Relaxed structures: VRuNiPt

Superlattices of VRuNiPt and VRuCoPt were built with (001) interfaces. Each has n planes of Ni and then n of Co, and n was varied. Indices refer to the conventional cell of the ordered crystal (Pmmm). On the tetragonal axes of the simpler crystal in which V and Ni aren't told apart, (001) is of the type {100}. Each stands free: its atoms and lattice relaxed, so the two kinds of layer share one in-plane lattice. The two pure crystals are given unstrained, in the same structure.

V2Ru2CoNiPt2 (Pmmm), 1 + 1 superlattice, relaxed in PBEsol (VASP):
{"group": "Pmmm", "cell": {"a": 3.58, "b": 3.681, "c": 7.723}, "sites": [["Co", "1e", 0, 0.5, 0], ["Ni", "1g", 0, 0.5, 0.5], ["Pt", "1b", 0.5, 0, 0], ["Pt", "1d", 0.5, 0, 0.5], ["Ru", "2t", 0.5, 0.5, 0.2485], ["V", "2q", 0, 0, 0.2468]]}

V2Ru2CoNiPt2 (Pmmm), 2 + 2 superlattice, relaxed in r2SCAN (VASP):
{"group": "Pmmm", "cell": {"a": 3.588, "b": 3.702, "c": 15.588}, "sites": [["Co", "2r", 0, 0.5, 0.1251], ["Ni", "2r", 0, 0.5, 0.3744], ["Pt", "2s", 0.5, 0, 0.1239], ["Pt", "2s", 0.5, 0, 0.3738], ["Ru", "1f", 0.5, 0.5, 0], ["Ru", "1h", 0.5, 0.5, 0.5], ["Ru", "2t", 0.5, 0.5, 0.2485], ["V", "1a", 0, 0, 0], ["V", "1c", 0, 0, 0.5], ["V", "2q", 0, 0, 0.2473]]}

V2Ru2CoNiPt2 (Pmmm), 2 + 2 superlattice, relaxed in PBEsol (VASP):
{"group": "Pmmm", "cell": {"a": 3.583, "b": 3.679, "c": 15.444}, "sites": [["Co", "2r", 0, 0.5, 0.1252], ["Ni", "2r", 0, 0.5, 0.3746], ["Pt", "2s", 0.5, 0, 0.1239], ["Pt", "2s", 0.5, 0, 0.3739], ["Ru", "1f", 0.5, 0.5, 0], ["Ru", "1h", 0.5, 0.5, 0.5], ["Ru", "2t", 0.5, 0.5, 0.2485], ["V", "1a", 0, 0, 0], ["V", "1c", 0, 0, 0.5], ["V", "2q", 0, 0, 0.2472]]}
